Relaxed structures: AgCuAl4

One point defect at a time was put into AgCuAl4: Ag-on-Al antisite (site 4 of 4); Cu vacancy; Al-on-Cu antisite. The perfect cell has 24 atoms. Its lattice was held, and the atoms relaxed.

AgCuAl4 (P3m1), relaxed in PBEsol (GPAW):
{"group": "P3m1", "cell": {"a": 2.827, "c": 13.374}, "sites": [["Ag", "1c", "2/3", "1/3", 0.5094], ["Al", "1a", 0, 0, 0.3411], ["Al", "1a", 0, 0, 0.8181], ["Al", "1b", "1/3", "2/3", 0.1661], ["Al", "1c", "2/3", "1/3", 0.9929], ["Cu", "1b", "1/3", "2/3", 0.6724]]}

AgCuAl4 (P3m1), relaxed in r2SCAN+D3(BJ) (our DFT code):
{"group": "P3m1", "cell": {"a": 2.803, "c": 13.282}, "sites": [["Ag", "1c", "2/3", "1/3", 0.509], ["Al", "1a", 0, 0, 0.3384], ["Al", "1a", 0, 0, 0.8201], ["Al", "1b", "1/3", "2/3", 0.1651], ["Al", "1c", "2/3", "1/3", 0.9934], ["Cu", "1b", "1/3", "2/3", 0.6741]]}

AgCuAl4 (P3m1), relaxed in OFR2 (VASP):
{"group": "P3m1", "cell": {"a": 2.816, "c": 13.298}, "sites": [["Ag", "1b", "1/3", "2/3", 0.5093], ["Al", "1a", 0, 0, 0.3395], ["Al", "1a", 0, 0, 0.8192], ["Al", "1b", "1/3", "2/3", 0.9932], ["Al", "1c", "2/3", "1/3", 0.1654], ["Cu", "1c", "2/3", "1/3", 0.6733]]}

A neutral Ag-on-Al antisite (site 4 of 4) in AgCuAl4 (P3m1), 24-atom cell, relaxed in r2SCAN (our DFT code):
{"group": "P3m1", "cell": {"a": 5.648, "c": 13.355}, "sites": [["Ag", "1a", 0, 0, 0.8381], ["Ag", "1c", "2/3", "1/3", 0.4893], ["Ag", "3d", 0.1666, 0.3331, 0.4898], ["Al", "1b", "1/3", "2/3", 0.1818], ["Al", "1b", "1/3", "2/3", 0.6598], ["Al", "1c", "2/3", "1/3", 0.0079], ["Al", "3d", 0.0006, 0.5003, 0.835], ["Al", "3d", 0.1687, 0.3374, 0.0088], ["Al", "3d", 0.3338, 0.1669, 0.1796], ["Al", "3d", 0.3351, 0.1676, 0.6606], ["Cu", "1a", 0, 0, 0.3246], ["Cu", "3d", 0.5001, 0.0002, 0.3258]]}

A neutral Ag-on-Al antisite (site 4 of 4) in AgCuAl4 (P3m1), 24-atom cell, relaxed in PBEsol (GPAW):
{"group": "P3m1", "cell": {"a": 5.655, "c": 13.374}, "sites": [["Ag", "1a", 0, 0, 0.8373], ["Ag", "1c", "2/3", "1/3", 0.4892], ["Ag", "3d", 0.1665, 0.333, 0.4897], ["Al", "1b", "1/3", "2/3", 0.183], ["Al", "1b", "1/3", "2/3", 0.657], ["Al", "1c", "2/3", "1/3", 0.0085], ["Al", "3d", 0.0007, 0.5003, 0.8339], ["Al", "3d", 0.1684, 0.3368, 0.0088], ["Al", "3d", 0.3339, 0.1669, 0.1813], ["Al", "3d", 0.3346, 0.1673, 0.6583], ["Cu", "1a", 0, 0, 0.3264], ["Cu", "3d", 0.0002, 0.5001, 0.3275]]}

A neutral Ag-on-Al antisite (site 4 of 4) in AgCuAl4 (P3m1), 24-atom cell, relaxed in r2SCAN+D3(BJ) (our DFT code):
{"group": "P3m1", "cell": {"a": 5.607, "c": 13.282}, "sites": [["Ag", "1a", 0, 0, 0.8377], ["Ag", "1c", "2/3", "1/3", 0.4895], ["Ag", "3d", 0.1666, 0.3331, 0.4901], ["Al", "1b", "1/3", "2/3", 0.1816], ["Al", "1b", "1/3", "2/3", 0.6599], ["Al", "1c", "2/3", "1/3", 0.0077], ["Al", "3d", 0.0005, 0.5002, 0.8348], ["Al", "3d", 0.1686, 0.3373, 0.0087], ["Al", "3d", 0.3339, 0.1669, 0.1794], ["Al", "3d", 0.3352, 0.1676, 0.6606], ["Cu", "1a", 0, 0, 0.3248], ["Cu", "3d", 0.5001, 0.0002, 0.326]]}

A neutral Ag-on-Al antisite (site 4 of 4) in AgCuAl4 (P3m1), 24-atom cell, relaxed in OFR2 (VASP):
{"group": "P3m1", "cell": {"a": 5.632, "c": 13.298}, "sites": [["Ag", "1a", 0, 0, 0.8378], ["Ag", "1c", "2/3", "1/3", 0.4892], ["Ag", "3d", 0.1666, 0.3331, 0.4897], ["Al", "1b", "1/3", "2/3", 0.1826], ["Al", "1b", "1/3", "2/3", 0.6586], ["Al", "1c", "2/3", "1/3", 0.0081], ["Al", "3d", 0.0007, 0.5003, 0.8346], ["Al", "3d", 0.1687, 0.3373, 0.0088], ["Al", "3d", 0.3338, 0.1669, 0.1803], ["Al", "3d", 0.3349, 0.1675, 0.6595], ["Cu", "1a", 0, 0, 0.3255], ["Cu", "3d", 0.5002, 0.0004, 0.3266]]}

A neutral Al-on-Cu antisite in AgCuAl4 (P3m1), 24-atom cell, relaxed in r2SCAN (our DFT code):
{"group": "P3m1", "cell": {"a": 5.648, "c": 13.355}, "sites": [["Ag", "1c", "2/3", "1/3", 0.492], ["Ag", "3d", 0.1678, 0.3357, 0.4948], ["Al", "1a", 0, 0, 0.3371], ["Al", "1a", 0, 0, 0.8339], ["Al", "1b", "1/3", "2/3", 0.179], ["Al", "1b", "1/3", "2/3", 0.6637], ["Al", "1c", "2/3", "1/3", 0.004], ["Al", "3d", 0.0003, 0.5001, 0.8344], ["Al", "3d", 0.1671, 0.3341, 0.0049], ["Al", "3d", 0.3349, 0.1674, 0.6629], ["Al", "3d", 0.3366, 0.1683, 0.1753], ["Cu", "3d", 0.501, 0.002, 0.3245]]}

A neutral Al-on-Cu antisite in AgCuAl4 (P3m1), 24-atom cell, relaxed in PBEsol (GPAW):
{"group": "P3m1", "cell": {"a": 5.655, "c": 13.374}, "sites": [["Ag", "1c", "2/3", "1/3", 0.4917], ["Ag", "3d", 0.168, 0.336, 0.4945], ["Al", "1a", 0, 0, 0.3388], ["Al", "1a", 0, 0, 0.8328], ["Al", "1b", "1/3", "2/3", 0.1811], ["Al", "1b", "1/3", "2/3", 0.6617], ["Al", "1c", "2/3", "1/3", 0.0045], ["Al", "3d", 0.0003, 0.5001, 0.8333], ["Al", "3d", 0.1671, 0.3343, 0.0053], ["Al", "3d", 0.3349, 0.1675, 0.6604], ["Al", "3d", 0.3365, 0.1682, 0.1767], ["Cu", "3d", 0.5011, 0.0023, 0.3263]]}

A neutral Al-on-Cu antisite in AgCuAl4 (P3m1), 24-atom cell, relaxed in r2SCAN+D3(BJ) (our DFT code):
{"group": "P3m1", "cell": {"a": 5.607, "c": 13.282}, "sites": [["Ag", "1c", "2/3", "1/3", 0.492], ["Ag", "3d", 0.1678, 0.3356, 0.4949], ["Al", "1a", 0, 0, 0.337], ["Al", "1a", 0, 0, 0.8338], ["Al", "1b", "1/3", "2/3", 0.1788], ["Al", "1b", "1/3", "2/3", 0.6639], ["Al", "1c", "2/3", "1/3", 0.004], ["Al", "3d", 0.0002, 0.5001, 0.8343], ["Al", "3d", 0.167, 0.3341, 0.0048], ["Al", "3d", 0.3348, 0.1674, 0.6629], ["Al", "3d", 0.3364, 0.1682, 0.1752], ["Cu", "3d", 0.5009, 0.0017, 0.3248]]}

A neutral Al-on-Cu antisite in AgCuAl4 (P3m1), 24-atom cell, relaxed in OFR2 (VASP):
{"group": "P3m1", "cell": {"a": 5.632, "c": 13.298}, "sites": [["Ag", "1c", "2/3", "1/3", 0.4917], ["Ag", "3d", 0.1679, 0.3358, 0.4946], ["Al", "1a", 0, 0, 0.3377], ["Al", "1a", 0, 0, 0.8332], ["Al", "1b", "1/3", "2/3", 0.1797], ["Al", "1b", "1/3", "2/3", 0.6631], ["Al", "1c", "2/3", "1/3", 0.0044], ["Al", "3d", 0.0002, 0.5001, 0.8339], ["Al", "3d", 0.167, 0.334, 0.005], ["Al", "3d", 0.3351, 0.1675, 0.6618], ["Al", "3d", 0.3369, 0.1685, 0.1759], ["Cu", "3d", 0.5009, 0.0017, 0.3255]]}
